Relaxed structures: Co2ZnAl3

Films of Co2ZnAl3 with (110) faces were cut to different thicknesses. Each has the bulk's composition, and bare surfaces. Indices refer to the conventional cell of the ordered crystal (P4/mmm). The in-plane lattice was held at the bulk's, and all atoms relaxed.

Co2ZnAl3 (P4/mmm), spin-polarized, relaxed in r2SCAN+rVV10:
{"group": "P4/mmm", "cell": {"a": 2.903, "c": 8.842}, "sites": [["Al", "1d", 0.5, 0.5, 0.5], ["Al", "2h", 0.5, 0.5, 0.1934], ["Co", "2g", 0, 0, 0.3373], ["Zn", "1a", 0, 0, 0]]}

The (110) surface of Co2ZnAl3 (P4/mmm), 4.0 Å film, spin-polarized, relaxed in r2SCAN:
12
Lattice="8.8751 0 0 0 4.1123 0 0 0 15.0243" pbc="T T F"
Zn 0 2.056 6.181
Al 1.594 0 6.477
Al 7.281 0 6.477
Co 2.928 2.056 6.482
Co 5.947 2.056 6.482
Al 4.438 0 6.561
Co 2.928 0 8.542
Co 5.947 0 8.542
Al 1.594 2.056 8.547
Al 4.438 2.056 8.463
Al 7.281 2.056 8.547
Zn 0 0 8.843

The (110) surface of Co2ZnAl3 (P4/mmm), 4.0 Å film, spin-polarized, relaxed in PBEsol:
12
Lattice="9.0869 0 0 0 4.0486 0 0 0 15.0243" pbc="T T F"
Al 4.543 0 6.449
Zn 0 2.024 6.406
Al 1.774 0 6.476
Al 7.313 0 6.476
Co 3.136 2.024 6.555
Co 5.951 2.024 6.555
Co 3.136 0 8.469
Co 5.951 0 8.469
Al 1.774 2.024 8.548
Al 7.313 2.024 8.548
Zn 0 0 8.618
Al 4.543 2.024 8.576

The (110) surface of Co2ZnAl3 (P4/mmm), 4.0 Å film, spin-polarized, relaxed in r2SCAN+rVV10:
12
Lattice="8.8422 0 0 0 4.1053 0 0 0 15.0243" pbc="T T F"
Zn 0 2.053 6.184
Al 1.586 0 6.475
Al 7.256 0 6.475
Co 2.918 2.053 6.485
Co 5.924 2.053 6.485
Al 4.421 0 6.557
Co 2.918 0 8.539
Co 5.924 0 8.539
Al 1.586 2.053 8.55
Al 4.421 2.053 8.467
Al 7.256 2.053 8.55
Zn 0 0 8.84

The (110) surface of Co2ZnAl3 (P4/mmm), 6.1 Å film, spin-polarized, relaxed in r2SCAN:
18
Lattice="8.8751 0 0 0 4.1123 0 0 0 17.0486" pbc="T T F"
Zn 0 2.056 6.163
Al 1.649 0 6.392
Al 7.226 0 6.392
Co 2.975 2.056 6.495
Co 5.9 2.056 6.495
Al 4.438 0 6.561
Zn 0 0 8.524
Co 2.892 0 8.524
Co 5.983 0 8.524
Al 1.633 2.056 8.524
Al 4.438 2.056 8.524
Al 7.243 2.056 8.524
Al 4.438 0 10.488
Co 2.975 2.056 10.554
Co 5.9 2.056 10.554
Al 1.649 0 10.657
Al 7.226 0 10.657
Zn 0 2.056 10.885

The (110) surface of Co2ZnAl3 (P4/mmm), 6.1 Å film, spin-polarized, relaxed in PBEsol:
18
Lattice="9.0869 0 0 0 4.0486 0 0 0 17.0486" pbc="T T F"
Zn 0 2.024 6.289
Al 1.802 0 6.415
Al 4.543 0 6.436
Al 7.284 0 6.415
Co 3.117 2.024 6.599
Co 5.969 2.024 6.599
Zn 0 0 8.524
Co 3.089 0 8.524
Co 5.998 0 8.524
Al 1.75 2.024 8.524
Al 4.543 2.024 8.524
Al 7.336 2.024 8.524
Co 3.117 2.024 10.449
Co 5.969 2.024 10.449
Al 1.802 0 10.633
Al 4.543 0 10.612
Al 7.284 0 10.633
Zn 0 2.024 10.759

The (110) surface of Co2ZnAl3 (P4/mmm), 6.1 Å film, spin-polarized, relaxed in r2SCAN+rVV10:
18
Lattice="8.8422 0 0 0 4.1053 0 0 0 17.0486" pbc="T T F"
Zn 0 2.053 6.17
Al 1.639 0 6.391
Al 7.203 0 6.391
Co 2.964 2.053 6.501
Co 5.879 2.053 6.501
Al 4.421 0 6.558
Zn 0 0 8.524
Co 2.884 0 8.524
Co 5.958 0 8.524
Al 1.622 2.053 8.524
Al 4.421 2.053 8.524
Al 7.22 2.053 8.524
Al 4.421 0 10.491
Co 2.964 2.053 10.547
Co 5.879 2.053 10.547
Al 1.639 0 10.658
Al 7.203 0 10.658
Zn 0 2.053 10.879

The (110) surface of Co2ZnAl3 (P4/mmm), 8.1 Å film, spin-polarized, relaxed in r2SCAN:
24
Lattice="8.8751 0 0 0 4.1123 0 0 0 19.0729" pbc="T T F"
Zn 0 2.056 6.161
Al 1.65 0 6.402
Al 7.225 0 6.402
Al 4.438 0 6.534
Co 2.995 2.056 6.487
Co 5.88 2.056 6.487
Zn 0 0 8.512
Co 2.957 0 8.534
Co 5.918 0 8.534
Al 1.674 2.056 8.475
Al 4.438 2.056 8.52
Al 7.201 2.056 8.475
Co 2.957 2.056 10.539
Co 5.918 2.056 10.539
Al 1.674 0 10.598
Al 4.438 0 10.553
Al 7.201 0 10.598
Zn 0 2.056 10.561
Al 4.438 2.056 12.539
Co 2.995 0 12.586
Co 5.88 0 12.586
Al 1.65 2.056 12.671
Al 7.225 2.056 12.671
Zn 0 0 12.912

The (110) surface of Co2ZnAl3 (P4/mmm), 8.1 Å film, spin-polarized, relaxed in PBEsol:
24
Lattice="9.0869 0 0 0 4.0486 0 0 0 19.0729" pbc="T T F"
Zn 0 2.024 6.335
Al 1.834 0 6.39
Al 4.543 0 6.396
Al 7.253 0 6.39
Co 3.135 2.024 6.618
Co 5.952 2.024 6.618
Zn 0 0 8.461
Co 3.09 0 8.549
Co 5.997 0 8.549
Al 1.763 2.024 8.508
Al 4.543 2.024 8.541
Al 7.324 2.024 8.508
Al 4.543 0 10.532
Co 3.09 2.024 10.523
Co 5.997 2.024 10.523
Al 1.763 0 10.565
Al 7.324 0 10.565
Zn 0 2.024 10.612
Co 3.135 0 12.455
Co 5.952 0 12.455
Zn 0 0 12.738
Al 1.834 2.024 12.683
Al 4.543 2.024 12.677
Al 7.253 2.024 12.683

The (110) surface of Co2ZnAl3 (P4/mmm), 8.1 Å film, spin-polarized, relaxed in r2SCAN+rVV10:
24
Lattice="8.8422 0 0 0 4.1053 0 0 0 19.0729" pbc="T T F"
Zn 0 2.053 6.172
Al 1.641 0 6.4
Al 7.201 0 6.4
Al 4.421 0 6.533
Co 2.983 2.053 6.493
Co 5.859 2.053 6.493
Zn 0 0 8.511
Co 2.945 0 8.536
Co 5.897 0 8.536
Al 1.663 2.053 8.477
Al 4.421 2.053 8.522
Al 7.18 2.053 8.477
Co 2.945 2.053 10.537
Co 5.897 2.053 10.537
Al 1.663 0 10.596
Al 4.421 0 10.55
Al 7.18 0 10.596
Zn 0 2.053 10.562
Al 4.421 2.053 12.54
Co 2.983 0 12.58
Co 5.859 0 12.58
Al 1.641 2.053 12.673
Al 7.201 2.053 12.673
Zn 0 0 12.901
